Relaxed structures: GdOBr

Biaxial strain was applied to GdOBr in the (001) plane. Positive strain is tensile. Indices refer to the conventional cell of the ordered crystal (P4/nmm). The atoms and the rest of the lattice relaxed, so that the only stress is the imposed one.

GdOBr (P4/nmm), spin-polarized, relaxed in PBE+D3(BJ) (VASP):
{"group": "P4/nmm", "origin": 2, "cell": {"a": 3.892, "c": 7.932}, "sites": [["Br", "2c", 0.25, 0.25, 0.6532], ["Gd", "2c", 0.25, 0.25, 0.1473], ["O", "2a", 0.25, 0.75, 0]]}

GdOBr (P4/nmm), -1% biaxial strain in the (001) plane, spin-polarized, relaxed in PBE+D3(BJ) (VASP):
{"group": "P4/nmm", "origin": 2, "cell": {"a": 3.853, "c": 8.105}, "sites": [["Br", "2c", 0.25, 0.25, 0.6562], ["Gd", "2c", 0.25, 0.25, 0.1461], ["O", "2a", 0.25, 0.75, 0]]}

GdOBr (P4/nmm), -2% biaxial strain in the (001) plane, spin-polarized, relaxed in PBE+D3(BJ) (VASP):
{"group": "P4/nmm", "origin": 2, "cell": {"a": 3.814, "c": 8.251}, "sites": [["Br", "2c", 0.25, 0.25, 0.6582], ["Gd", "2c", 0.25, 0.25, 0.1453], ["O", "2a", 0.25, 0.75, 0]]}

GdOBr (P4/nmm), -3% biaxial strain in the (001) plane, spin-polarized, relaxed in PBE+D3(BJ) (VASP):
{"group": "P4/nmm", "origin": 2, "cell": {"a": 3.775, "c": 8.376}, "sites": [["Br", "2c", 0.25, 0.25, 0.6596], ["Gd", "2c", 0.25, 0.25, 0.145], ["O", "2a", 0.25, 0.75, 0]]}

GdOBr (P4/nmm), -3% biaxial strain in the (001) plane, other dimensions held, spin-polarized, relaxed in PBE+D3(BJ) (VASP):
{"group": "P4/nmm", "origin": 2, "cell": {"a": 3.775, "c": 7.931}, "sites": [["Br", "2c", 0.25, 0.25, 0.6484], ["Gd", "2c", 0.25, 0.25, 0.1523], ["O", "2a", 0.25, 0.75, 0]]}
